EuPtAlGe2 (Imm2)

This crystal was derived from EuPtGa3 (I4mm; itself made from CaPtGa3 by substitution) by replacing 33.3% of the Ga by Al in an ordered pattern, then replacing Ga by Ge.

The geometry is from PBEsol (our DFT code, 420 eV cutoff) under symmetry constraints. Single-point runs followed with optB86b-vdW+U (VASP; U = 6 eV on Eu f). Values from the machine-learned potential MACE-MPA-0 follow a separate relaxation.

Computing times, on virtual CPUs of a shared Intel Xeon (Granite Rapids) server
Method | k-points | One run
PBEsol (our DFT code) | 11×11×11 | 77 s on 16 CPUs
optB86b-vdW+U (VASP) | 11×11×11 | not given
r2SCAN (our DFT code) | 11×11×11 | 3.6 min on 4 CPUs
MACE-MPA-0 | n/a | under 1 s on 1 CPU
One run is the wall time to compute the 5-atom cell from scratch, at fixed geometry with those k-points, plus any analysis of its bands, orbitals and charges, which differs between methods.

PBEsol: Without U the 4f levels lie too near the Fermi level. optB86b-vdW+U: An open 4f shell can settle in one of several states. Bulk EuPtAlGe2 was computed with parallel spins. At its relaxed geometry under PBEsol, the lower of two antiparallel starts ends within 15 meV per magnetic atom, so the true order is left open.

data_EuPtAlGe2
_symmetry_space_group_name_H-M 'Imm2'
_symmetry_Int_Tables_number 44
_cell_length_a 4.237
_cell_length_b 4.385
_cell_length_c 10.424
_cell_angle_alpha 90
_cell_angle_beta 90
_cell_angle_gamma 90
loop_
_atom_site_label
_atom_site_fract_x
_atom_site_fract_y
_atom_site_fract_z
Al1 0.5 0 0.2395
Ge1 0 0.5 0.2492
Ge2 0 0 0.399
Eu1 0 0 0.9804
Pt1 0 0 0.6319

Property | Method and value
Formation energy (eV/atom) | PBEsol gives −0.794, MACE-MPA-0 gives −0.759
Spin moment per atom (μB) | PBEsol gives 1.35, optB86b-vdW+U gives 1.40
Volume per atom (Å³) | PBEsol gives 19.37, MACE-MPA-0 gives 20.31
Bulk modulus (GPa) | MACE-MPA-0 gives 84

It has no band gap in PBEsol, and the states at the Fermi level are mainly Eu f.

At 0 K, MACE-MPA-0 finds no imaginary vibration in a supercell of 40 atoms.